Relaxed structures: MnRh2Al

In MnRh2Al, one Mn atom in 8 was replaced by Cr, Co or Ni. All runs used one cell of 32 atoms, in which the atoms and the lattice relaxed.

Cr substituting for Mn in MnRh2Al (Fm-3m), 1 in 8, spin-polarized, relaxed in PBEsol:
{"group": "Fm-3m", "cell": {"a": 11.92}, "sites": [["Al", "8c", 0.25, 0.25, 0.25], ["Al", "24e", 0, 0, 0.2502], ["Cr", "4a", 0, 0, 0], ["Mn", "4b", 0, 0, 0.5], ["Mn", "24d", 0, 0.25, 0.25], ["Rh", "32f", 0.1241, 0.1241, 0.1241], ["Rh", "32f", 0.1252, 0.1252, 0.3748]]}

Cr substituting for Mn in MnRh2Al (Fm-3m), 1 in 8, spin-polarized, relaxed in r2SCAN:
{"group": "Fm-3m", "cell": {"a": 12.011}, "sites": [["Al", "8c", 0.25, 0.25, 0.25], ["Al", "24e", 0, 0, 0.2504], ["Cr", "4a", 0, 0, 0], ["Mn", "4b", 0, 0, 0.5], ["Mn", "24d", 0, 0.25, 0.25], ["Rh", "32f", 0.1235, 0.1235, 0.1235], ["Rh", "32f", 0.1252, 0.1252, 0.3748]]}

Co substituting for Mn in MnRh2Al (Fm-3m), 1 in 8, spin-polarized, relaxed in PBEsol:
{"group": "Fm-3m", "cell": {"a": 11.904}, "sites": [["Al", "8c", 0.25, 0.25, 0.25], ["Al", "24e", 0, 0, 0.2498], ["Co", "4a", 0, 0, 0], ["Mn", "4b", 0, 0, 0.5], ["Mn", "24d", 0, 0.25, 0.25], ["Rh", "32f", 0.1243, 0.1243, 0.1243], ["Rh", "32f", 0.1251, 0.1251, 0.3749]]}

Co substituting for Mn in MnRh2Al (Fm-3m), 1 in 8, spin-polarized, relaxed in r2SCAN:
{"group": "Fm-3m", "cell": {"a": 12.007}, "sites": [["Al", "8c", 0.25, 0.25, 0.25], ["Al", "24e", 0, 0, 0.2514], ["Co", "4a", 0, 0, 0], ["Mn", "4b", 0, 0, 0.5], ["Mn", "24d", 0, 0.25, 0.25], ["Rh", "32f", 0.1233, 0.1233, 0.1233], ["Rh", "32f", 0.1253, 0.1253, 0.3747]]}

Ni substituting for Mn in MnRh2Al (Fm-3m), 1 in 8, spin-polarized, relaxed in PBEsol:
{"group": "Fm-3m", "cell": {"a": 11.901}, "sites": [["Al", "8c", 0.25, 0.25, 0.25], ["Al", "24e", 0, 0, 0.2496], ["Mn", "4b", 0, 0, 0.5], ["Mn", "24d", 0, 0.25, 0.25], ["Ni", "4a", 0, 0, 0], ["Rh", "32f", 0.1241, 0.1241, 0.1241], ["Rh", "32f", 0.1251, 0.1251, 0.3749]]}

Ni substituting for Mn in MnRh2Al (Fm-3m), 1 in 8, spin-polarized, relaxed in r2SCAN:
{"group": "Fm-3m", "cell": {"a": 11.992}, "sites": [["Al", "8c", 0.25, 0.25, 0.25], ["Al", "24e", 0, 0, 0.2498], ["Mn", "4b", 0, 0, 0.5], ["Mn", "24d", 0, 0.25, 0.25], ["Ni", "4a", 0, 0, 0], ["Rh", "32f", 0.1235, 0.1235, 0.1235], ["Rh", "32f", 0.1251, 0.1251, 0.3749]]}
